Relaxed structures: Ta3Nb5As3P5

In Ta3Nb5As3P5, one P atom in 10 (next to 6 Nb) was replaced by S, Ge or Bi. All runs used one cell of 32 atoms, in which the atoms and the lattice relaxed.

Ta3Nb5As3P5 (P1), relaxed in r2SCAN:
32
Lattice="-6.0133 1.6893 -0.0013 0.0001 6.7577 0.0003 -2.242 -1.69 -12.9714" pbc="T T T"
P -6.423 1.689 -12.49
P -6.423 5.068 -12.49
Nb -2.683 -0.001 -11.373
Nb -2.683 3.378 -11.373
Nb -5.968 0 -10.633
Nb -5.968 3.378 -10.633
As -4.098 1.689 -9.972
As -4.098 5.068 -9.972
As -7.328 1.689 -9.156
As -7.327 5.068 -9.156
Nb -3.673 -0.001 -7.998
Nb -3.673 3.378 -7.998
Nb -6.883 3.379 -7.199
Nb -6.883 6.757 -7.199
P -5.043 1.689 -6.703
P -5.043 5.068 -6.703
P -2.265 0 -5.892
P -2.265 3.379 -5.892
Nb -4.593 3.378 -4.852
Nb -4.593 6.757 -4.852
Ta -1.815 1.689 -4.034
Ta -1.815 5.068 -4.034
P -5.986 1.689 -3.53
P -5.986 5.068 -3.53
P -3.211 3.379 -2.727
P -3.211 6.758 -2.727
Ta -5.507 3.379 -1.697
Ta -5.507 6.757 -1.697
Ta -2.833 1.689 -0.866
Ta -2.833 5.068 -0.866
As -0.931 3.379 -0.314
As -0.931 6.758 -0.314

Ta3Nb5As3P5 (P1), relaxed in PBEsol:
32
Lattice="-5.9421 1.6806 0.0108 0.0001 6.7228 0.0003 -2.1893 -1.6813 -12.8905" pbc="T T T"
P -6.32 1.68 -12.398
P -6.32 5.042 -12.398
Nb -2.63 -0.001 -11.299
Nb -2.63 3.361 -11.299
Nb -5.88 0 -10.557
Nb -5.88 3.361 -10.557
As -4.026 1.68 -9.902
As -4.025 5.041 -9.902
As -7.219 1.68 -9.085
As -7.219 5.042 -9.085
Nb -3.619 -0.001 -7.946
Nb -3.618 3.361 -7.946
Nb -6.792 3.361 -7.143
Nb -6.792 6.722 -7.143
P -4.97 1.68 -6.652
P -4.97 5.042 -6.652
P -2.227 0 -5.856
P -2.227 3.361 -5.856
Nb -4.531 3.361 -4.817
Nb -4.531 6.722 -4.817
Ta -1.787 1.681 -4.011
Ta -1.787 5.042 -4.011
P -5.902 1.68 -3.502
P -5.902 5.042 -3.502
P -3.163 3.361 -2.706
P -3.163 6.723 -2.706
Ta -5.441 3.361 -1.677
Ta -5.441 6.723 -1.677
Ta -2.8 1.681 -0.855
Ta -2.8 5.042 -0.855
As -0.914 3.361 -0.306
As -0.914 6.723 -0.306

S substituting for P (next to 6 Nb) in Ta3Nb5As3P5 (P1), 1 in 10, relaxed in r2SCAN:
32
Lattice="-6.0089 1.689 -0.001 0.0007 6.7588 0.0003 -2.2399 -1.6905 -12.9569" pbc="T T T"
P -6.418 1.689 -12.475
P -6.417 5.068 -12.474
Nb -2.677 -0.002 -11.36
Nb -2.677 3.379 -11.36
Nb -5.968 -0.001 -10.618
Nb -5.968 3.379 -10.619
As -4.094 1.689 -9.966
As -4.094 5.068 -9.962
As -7.328 1.688 -9.143
As -7.325 5.069 -9.141
Nb -3.672 -0.004 -7.991
Nb -3.668 3.381 -7.99
Nb -6.882 3.383 -7.19
Nb -6.882 6.753 -7.194
S -5.037 1.69 -6.695
P -5.041 5.068 -6.695
P -2.263 -0.003 -5.886
P -2.258 3.382 -5.886
Nb -4.588 3.38 -4.848
Nb -4.589 6.756 -4.848
Ta -1.815 1.689 -4.033
Ta -1.815 5.069 -4.03
P -5.98 1.689 -3.519
P -5.977 5.068 -3.525
P -3.206 3.38 -2.727
P -3.207 6.758 -2.726
Ta -5.497 3.38 -1.694
Ta -5.498 6.756 -1.694
Ta -2.834 1.689 -0.866
Ta -2.833 5.069 -0.866
As -0.929 3.379 -0.313
As -0.928 6.759 -0.315

S substituting for P (next to 6 Nb) in Ta3Nb5As3P5 (P1), 1 in 10, relaxed in PBEsol:
32
Lattice="-5.9391 1.6794 0.0098 0.0008 6.7206 0.0003 -2.1905 -1.681 -12.8758" pbc="T T T"
P -6.318 1.679 -12.384
P -6.318 5.039 -12.383
Nb -2.629 -0.003 -11.287
Nb -2.628 3.361 -11.285
Nb -5.884 -0.002 -10.543
Nb -5.883 3.36 -10.543
As -4.025 1.68 -9.899
As -4.025 5.039 -9.889
As -7.225 1.679 -9.075
As -7.22 5.039 -9.069
Nb -3.623 0.001 -7.935
Nb -3.617 3.356 -7.933
Nb -6.79 3.357 -7.135
Nb -6.789 6.722 -7.137
S -4.966 1.68 -6.645
P -4.969 5.039 -6.645
P -2.217 3.363 -5.851
P -2.226 -0.004 -5.849
Nb -4.528 3.355 -4.818
Nb -4.53 6.723 -4.817
Ta -1.787 1.68 -4.009
Ta -1.787 5.04 -4.007
P -5.901 1.68 -3.49
P -5.895 5.039 -3.499
P -3.16 3.36 -2.707
P -3.161 6.72 -2.707
Ta -5.434 3.361 -1.675
Ta -5.434 6.717 -1.675
Ta -2.802 1.68 -0.856
Ta -2.801 5.04 -0.857
As -0.913 3.36 -0.305
As -0.912 6.72 -0.308

Ge substituting for P (next to 6 Nb) in Ta3Nb5As3P5 (P1), 1 in 10, relaxed in r2SCAN:
32
Lattice="-6.0155 1.6996 0.0045 -0.0007 6.7962 -0.0005 -2.2294 -1.698 -12.9768" pbc="T T T"
P -6.403 1.701 -12.491
P -6.405 5.098 -12.493
Nb -2.665 0.006 -11.382
Nb -2.669 3.395 -11.387
Nb -5.947 0.007 -10.635
Nb -5.949 3.393 -10.635
As -4.075 1.7 -9.961
As -4.082 5.099 -10.005
As -7.301 1.699 -9.151
As -7.312 5.099 -9.179
Nb -3.645 -0.04 -8.03
Nb -3.653 3.441 -8.032
Nb -6.919 3.434 -7.197
Nb -6.916 6.762 -7.197
Ge -5.041 1.699 -6.707
P -5.053 5.099 -6.708
P -2.272 0 -5.899
P -2.298 3.398 -5.884
Nb -4.601 3.439 -4.817
Nb -4.595 6.757 -4.817
Ta -1.816 1.696 -4.031
Ta -1.814 5.101 -4.03
P -5.977 1.699 -3.538
P -6.002 5.099 -3.508
P -3.208 3.399 -2.714
P -3.204 6.796 -2.715
Ta -5.509 3.394 -1.69
Ta -5.508 6.803 -1.691
Ta -2.825 1.699 -0.86
Ta -2.824 5.097 -0.858
As -0.925 3.397 -0.315
As -0.926 6.798 -0.313

Ge substituting for P (next to 6 Nb) in Ta3Nb5As3P5 (P1), 1 in 10, relaxed in PBEsol:
32
Lattice="-5.9397 1.6923 0.0175 -0.0009 6.766 -0.0004 -2.1732 -1.6903 -12.8939" pbc="T T T"
P -6.293 1.693 -12.397
P -6.295 5.076 -12.398
Nb -2.61 0.007 -11.307
Nb -2.615 3.379 -11.313
Nb -5.853 0.007 -10.559
Nb -5.855 3.378 -10.559
As -3.998 1.692 -9.887
As -4.004 5.076 -9.936
As -7.184 1.692 -9.075
As -7.196 5.077 -9.107
Nb -3.587 -0.043 -7.977
Nb -3.594 3.429 -7.979
Nb -6.824 3.422 -7.14
Nb -6.82 6.73 -7.14
Ge -4.961 1.692 -6.654
P -4.974 5.076 -6.654
P -2.228 0 -5.863
P -2.257 3.384 -5.846
Nb -4.536 3.427 -4.778
Nb -4.529 6.724 -4.778
Ta -1.788 1.688 -4.006
Ta -1.786 5.078 -4.005
P -5.887 1.691 -3.511
P -5.915 5.077 -3.476
P -3.156 3.385 -2.691
P -3.153 6.766 -2.692
Ta -5.439 3.378 -1.67
Ta -5.437 6.774 -1.67
Ta -2.79 1.692 -0.848
Ta -2.789 5.075 -0.846
As -0.907 3.382 -0.308
As -0.908 6.768 -0.305

Bi substituting for P (next to 6 Nb) in Ta3Nb5As3P5 (P1), 1 in 10, relaxed in r2SCAN:
32
Lattice="-6.046 1.7109 0.0051 0.0027 6.8532 0.0011 -2.2414 -1.7162 -13.0375" pbc="T T T"
P -6.422 1.709 -12.551
P -6.424 5.137 -12.552
Nb -2.667 0.003 -11.452
Nb -2.673 3.415 -11.463
Nb -5.962 0.012 -10.7
Nb -5.967 3.408 -10.7
As -4.099 5.136 -10.125
As -4.069 1.709 -10.022
As -7.331 5.139 -9.272
As -7.332 1.708 -9.214
Nb -3.622 -0.13 -8.131
Nb -3.624 3.545 -8.135
Nb -7.046 3.526 -7.254
Nb -7.027 6.75 -7.259
Bi -5.062 1.713 -6.732
P -5.106 5.133 -6.742
P -2.307 -0.019 -5.923
P -2.342 3.443 -5.882
Nb -4.625 3.539 -4.754
Nb -4.609 6.733 -4.759
Ta -1.837 1.703 -4.042
Ta -1.825 5.149 -4.03
P -5.998 1.711 -3.526
P -6.066 5.137 -3.47
P -3.21 3.43 -2.694
P -3.203 6.848 -2.694
Ta -5.53 3.417 -1.68
Ta -5.527 6.856 -1.681
Ta -2.829 1.713 -0.851
Ta -2.821 5.139 -0.843
As -0.92 3.423 -0.315
As -0.917 6.855 -0.319

Bi substituting for P (next to 6 Nb) in Ta3Nb5As3P5 (P1), 1 in 10, relaxed in PBEsol:
32
Lattice="-5.9702 1.7039 0.0172 0.0024 6.8241 0.001 -2.187 -1.7087 -12.9477" pbc="T T T"
P -6.313 1.702 -12.451
P -6.315 5.116 -12.45
Nb -2.611 0.005 -11.37
Nb -2.618 3.399 -11.381
Nb -5.869 0.014 -10.618
Nb -5.874 3.392 -10.619
As -4.024 5.115 -10.055
As -3.992 1.702 -9.942
As -7.215 5.118 -9.194
As -7.215 1.701 -9.133
Nb -3.567 -0.132 -8.073
Nb -3.569 3.534 -8.078
Nb -6.95 3.512 -7.191
Nb -6.927 6.721 -7.198
Bi -4.98 1.706 -6.675
P -5.028 5.111 -6.684
P -2.265 -0.021 -5.887
P -2.304 3.431 -5.842
Nb -4.562 3.528 -4.715
Nb -4.546 6.701 -4.721
Ta -1.811 1.694 -4.017
Ta -1.798 5.129 -4.003
P -5.91 1.704 -3.497
P -5.986 5.116 -3.436
P -3.158 3.416 -2.671
P -3.152 6.819 -2.67
Ta -5.46 3.402 -1.66
Ta -5.457 6.829 -1.66
Ta -2.794 1.706 -0.839
Ta -2.786 5.117 -0.831
As -0.901 3.408 -0.309
As -0.899 6.826 -0.309
